Relaxed structures: PtPdGeSi

Films of PtPdGeSi with (010) faces were cut to different thicknesses. Each has the bulk's composition, and bare surfaces. Indices refer to the conventional cell of the ordered crystal (Pmc21). The in-plane lattice was held at the bulk's, and all atoms relaxed.

The (010) surface of PtPdGeSi (Pmc21), 6.1 Å film, relaxed in PBEsol (VASP):
8
Lattice="5.6233 0 0 0 3.5892 0 0 0 18.3328" pbc="T T F"
Pd 2.884 0 6.769
Ge 4.632 1.795 7.03
Si 0.925 0 8.087
Pt 2.806 1.795 8.881
Pt 5.617 1.795 9.452
Si 3.736 0 10.246
Ge 1.821 1.795 11.303
Pd 0.072 0 11.564
